Trigonal Y3AlTe6 from first principles

Y3AlTe6 was built from Sc2Te3 (R-3) by replacing 25% of the Sc by Al in an ordered pattern, then replacing Sc by Y.

Method
r2SCAN: meta-GGA DFT (VASP), gave the structure
HSE06: hybrid DFT (VASP), at the r2SCAN geometry
PBEsol: plane-wave DFT (VASP), relaxed for itself

Computing times, on virtual CPUs of a shared Intel Xeon server
Method | k-points | One run
r2SCAN (VASP) | 6×6×6 | not given
r2SCAN (GPAW) | 6×6×6 | 14 min on 8 CPUs
PBEsol (VASP) | 6×6×6 | not given
HSE06 (VASP) | 3×3×3 | not given
HSEsol (VASP) | 3×3×3 | not given
One run is the wall time to compute the 10-atom cell from scratch, at fixed geometry with those k-points, plus any analysis of its bands, orbitals and charges, which differs between methods.

Spin-orbit coupling is left out of the properties listed below, though the crystal holds Te.

Structure
The crystal is trigonal (R-3). Its primitive cell in JSON:
{"lattice_angstrom": [[3.7471, 2.1634, 6.7446], [-3.7471, 2.1634, 6.7446], [0.0, -4.3267, 6.7446]], "species": ["Al", "Y", "Y", "Y", "Te", "Te", "Te", "Te", "Te", "Te"], "fractional": [[0.0, 0.0, 0.0], [0.5, 0.5, 0.5], [0.8221, 0.8221, 0.8221], [0.1779, 0.1779, 0.1779], [0.091, 0.386, 0.7584], [0.909, 0.614, 0.2416], [0.386, 0.7584, 0.091], [0.614, 0.2416, 0.909], [0.7584, 0.091, 0.386], [0.2416, 0.909, 0.614]]}

Stability
At 0 K, the machine-learned potential MACE-MPA-0 finds no imaginary vibration in a supercell of 80 atoms.

Properties
Band gap (eV): r2SCAN gives 0.78, HSE06 gives 1.04, PBEsol gives 0.22
Formation energy (eV/atom): r2SCAN gives −1.337, PBEsol gives −1.109
Volume per atom (Å³): r2SCAN gives 32.80, PBEsol gives 30.95
Harmonic-mean electron mass (m_e): r2SCAN gives 0.545

In r2SCAN the gap is indirect; the valence edge is mainly Te p; the conduction edge is mainly Y d, Al s and Te p.